Relaxed structures: GeSi3

In GeSi3, a fraction x of the Ge atoms was replaced by C. Every composition used one cell of 8 atoms with 2 of these sites, and the atoms and the lattice relaxed.

GeCSi6 (Cm), relaxed in PBE (GPAW):
{"group": "Cm", "cell": {"a": 12.286, "b": 3.722, "c": 6.449, "beta": 100.02}, "sites": [["C", "2a", 0.2158, 0, 0.893], ["Ge", "2a", 0.2711, 0.5, 0.0566], ["Si", "2a", 0.0225, 0.5, 0.345], ["Si", "2a", 0.0574, 0, 0.8459], ["Si", "2a", 0.2166, 0.5, 0.4144], ["Si", "2a", 0.275, 0, 0.6329], ["Si", "2a", 0.4707, 0, 0.6728], ["Si", "2a", 0.4708, 0.5, 0.1394]]}

CSi3 (C2/m), unstable to distortion according to a learned potential, relaxed in PBE (GPAW):
{"group": "C2/m", "cell": {"a": 11.76, "b": 3.635, "c": 5.968, "beta": 99.61}, "sites": [["C", "4i", 0.2269, 0, 0.9293], ["Si", "4i", 0.0212, 0.5, 0.3217], ["Si", "4i", 0.0634, 0, 0.868], ["Si", "4i", 0.2228, 0.5, 0.3698]]}
